NaMgRhH6 (F-43m)

The starting structure is a calculated one, made by putting other elements into a structure from the Materials Project or the Crystallography Open Database and relaxing it with the learned potential PET-OMat.

Structure relaxed by r2SCAN in our DFT code. Also run on that structure: the hybrid HSE06 (VASP) and RPA@r2SCAN (VASP). Relaxed separately: PBEsol (our DFT code).

Computing times, on virtual CPUs of a shared AMD EPYC server
Method | k-points | One run
r2SCAN (our DFT code) | 7×7×7 | 20 s on 1 CPU
PBEsol (our DFT code) | 7×7×7 | 13 s on 1 CPU
r2SCAN+SOC (our DFT code) | 7×7×7 | 25 s on 1 CPU
mBEEF (VASP) | 7×7×7 | not given
TPSSh (VASP) | 4×4×4 | not given
HSE06 (VASP) | 4×4×4 | not given
RPA@r2SCAN (VASP) | n/a | not given
HSE06+BSE (VASP) | 7×7×7 | not given
PBEsol+DMFT (w2dynamics) | 16×16×16 | not given
One run is the wall time to compute the 9-atom cell from scratch, at fixed geometry with those k-points, plus any analysis of its bands, orbitals and charges, which differs between methods. The time of a method with +BSE in its name includes its semilocal bands and screening, but not the run whose gap it borrows. The RPA's time for a cell covers about twenty starts of its program, on the primitive cell and several k-meshes, which count as one run. DMFT's k-points and times are for primitive cells, which can have fewer atoms, and one run covers its bands and all the iterations of its loop.

The RPA's numerical error is about 5 meV per atom in a crystal with a clear gap and 15 in one without, or at times three times that, so it doesn't resolve smaller differences.

The crystal is cubic, F-43m (No. 216), with a = 6.797 Å. Its sites are H 24g (0.009, 1/4, 1/4); Na 4a (0, 0, 0); Mg 4b (0, 0, 1/2); Rh 4c (1/4, 1/4, 1/4).

Property | Method and value
Band gap (eV) | r2SCAN gives 3.33, HSE06 gives 4.01, PBEsol gives 2.70
Formation energy (eV/atom) | r2SCAN gives −0.376, PBEsol gives −0.365, RPA@r2SCAN gives −0.310
Volume per atom (Å³) | r2SCAN gives 8.72, PBEsol gives 8.60
Mean static permittivity | r2SCAN gives 15.3, PBEsol gives 14.5
Bulk modulus (GPa) | PBEsol gives 53
Harmonic-mean electron mass (m_e) | r2SCAN gives 0.488, PBEsol gives 0.478
Harmonic-mean hole mass (m_e) | r2SCAN gives 0.79, PBEsol gives 0.71

In r2SCAN the gap is indirect; the valence edge is mainly H s. Dynamical mean-field theory (PBEsol+DMFT in w2dynamics; U = 4.5 eV and J = 0.67 eV on Rh d) describes the paramagnet at 600 K. Such results depend on U and J, and a gap is typically 0.6 eV off. The paramagnet is an insulator, whose states are 7% Rh d just below the gap and 33% just above. It has a gap of about 2.7 eV and no large unscreened d moment. Excitons were added by the Bethe-Salpeter equation (HSE06+BSE, in VASP), on r2SCAN bands moved rigidly to the gap of HSE06. In tests, such excitons' binding energies lay 10 to 90% above those of published calculations. The ions are held still. In a polar crystal their screening weakens the real binding, at times severalfold if it is well under 1 eV. The equation's k-mesh and limited bands can put its refractive index 5% off, or 10% near the absorption edge. HSE06's gap is often 1 to 3 eV too narrow in a wide-gap crystal, and about 1 eV in a thin film, which puts the excitons too low by as much, and an index up to 15% too high. In HSE06+BSE, the lowest direct exciton's binding energy is 1.02 eV, the lowest bright exciton's energy is 3.94 eV and the mean refractive index at 589 nm is 2.31. The binding energy counts from the smallest direct gap, and that exciton is dark or weak.

At 0 K, r2SCAN finds no imaginary vibration at the zone centre, though the machine-learned potential MACE-MPA-0 finds it unstable, with imaginary vibration at the zone centre (down to 100i cm⁻¹).